Tetragonal La2Ni2Ag from first principles

The starting structure is a calculated one from the Open Quantum Materials Database.

Method
The geometry is from r2SCAN (our DFT code, 500 eV cutoff) under symmetry constraints. Single-point runs followed with the hybrid HSE06 (our DFT code). Values from PBEsol (our DFT code) and the machine-learned potential SevenNet-0 follow a separate relaxation.

Computing times, on virtual CPUs of a shared AMD EPYC server
Method | k-points | One run
r2SCAN (our DFT code) | 4×4×8 | 74 s on 1 CPU
r2SCAN (VASP) | 4×4×8 | not given
PBEsol (our DFT code) | 4×4×8 | 48 s on 1 CPU
r2SCAN (our DFT code, second run) | 4×4×8 | 47 s on 1 CPU
HSE06 (our DFT code) | 4×4×8 | 2 min on 6 CPUs
HISS (our DFT code) | 4×4×8 | 2.1 min on 6 CPUs
SevenNet-0 | n/a | under 1 s on 1 CPU
One run is the wall time to compute the 10-atom cell from scratch, at fixed geometry with those k-points, plus any analysis of its bands, orbitals and charges, which differs between methods.

The properties listed below are for a state with no moment on Ni. HSE06 tends to make a metal's bands too wide and its moments too large, so a GGA is often nearer to measurement. The density of states is a broadened average over interpolated bands, and can be 20% or more from the value at the Fermi level itself.

Structure
The crystal is tetragonal (P4/mbm). Its primitive cell in extended XYZ format, in Å:
10
Lattice="7.5233 0 0 0 7.5233 0 0 0 3.8335" pbc="T T T"
Ni 2.888 6.649 1.917
Ni 4.636 0.874 1.917
Ni 0.874 2.888 1.917
Ni 6.649 4.636 1.917
Ag 0 0 1.917
Ag 3.762 3.762 1.917
La 1.347 5.109 0
La 6.176 2.415 0
La 2.415 1.347 0
La 5.109 6.176 0

Properties
Property | r2SCAN | HSE06 | PBEsol | SevenNet-0
Formation energy (eV/atom) | −0.273 | n/a | −0.293 | −0.372
Volume per atom (Å³) | 21.70 | n/a | 20.72 | 21.60
Bulk modulus (GPa) | n/a | n/a | 73 | 75
Density of states at E_F (states/eV per atom) | 0.66 | 0.54 | 0.69 | n/a
Shear modulus (GPa) | n/a | n/a | 22 | 14
Debye temperature from elasticity (K) | n/a | n/a | 202 | 164
Highest phonon at Γ (cm⁻¹) | n/a | n/a | 166 | 138

It has no band gap in r2SCAN, and the states at the Fermi level are mainly La d and Ni d. It has none in HSE06 or HISS either.

Stability
At 0 K, PBEsol finds no imaginary vibration at the zone centre.